Computed properties of SrAgAs (P-6m2)

This crystal was built from SrAuAs (P-6m2) by replacing Au by Ag.

How was it computed?
We optimised the atoms and lattice with plane-wave r2SCAN in our DFT code, keeping the symmetry. For comparison we relaxed it with the hybrid HSE06 (our DFT code) and PBEsol (our DFT code).

Computing times, on virtual CPUs of a shared AMD EPYC server
Method | k-points | One run
r2SCAN (our DFT code) | 10×10×9 | 33 s on 1 CPU
PBEsol (our DFT code) | 10×10×9 | 24 s on 1 CPU
revTPSS (VASP) | 10×10×9 | not given
TM (VASP) | 10×10×9 | not given
HSE06 (our DFT code) | 8×8×7 | 59 s on 2 CPUs
RPA@r2SCAN (VASP) | n/a | not given
One run is the wall time to compute the 3-atom cell from scratch, at fixed geometry with those k-points, plus any analysis of its bands, orbitals and charges, which differs between methods. The RPA's time for a cell covers about twenty starts of its program, on the primitive cell and several k-meshes, which count as one run.

HSE06 tends to make a metal's bands too wide and its moments too large, so a GGA is often nearer to measurement. The density of states is a broadened average over interpolated bands, and can be 20% or more from the value at the Fermi level itself.

Where are the atoms?
data_SrAgAs
_symmetry_space_group_name_H-M 'P-6m2'
_symmetry_Int_Tables_number 187
_cell_length_a 4.491
_cell_length_b 4.491
_cell_length_c 4.351
_cell_angle_alpha 90
_cell_angle_beta 90
_cell_angle_gamma 120
loop_
_atom_site_label
_atom_site_fract_x
_atom_site_fract_y
_atom_site_fract_z
As1 0.6667 0.3333 0.5
Sr1 0 0 0
Ag1 0.3333 0.6667 0.5

What does the calculation predict?
Property | r2SCAN | HSE06 | PBEsol
Formation energy (eV/atom) | −0.878 | −0.839 | −0.757
Volume per atom (Å³) | 25.33 | 25.54 | 24.51
Bulk modulus (GPa) | 55 | 52 | 56
Density of states at E_F (states/eV per atom) | 0.12 | 0.05 | 0.19
Shear modulus (GPa) | 30 | 29 | 31
Debye temperature from elasticity (K) | 255 | 252 | 256

It has no band gap in r2SCAN, and the states at the Fermi level are mainly Sr s, Sr d, As p and Ag p. It has none in HSE06 either.

What has been measured?
A sample of this composition has been made, with a cell that fits P63/mmc (Świątek, 2025).

What is known of its stability?
At 0 K, PBEsol finds no imaginary vibration at the zone centre. The RPA's numerical error is about 5 meV per atom in a crystal with a clear gap and 15 in one without, or at times three times that, so it doesn't resolve smaller differences. In RPA@r2SCAN (VASP), at the r2SCAN geometry, this crystal's formation energy from the elements is −0.822 eV/atom.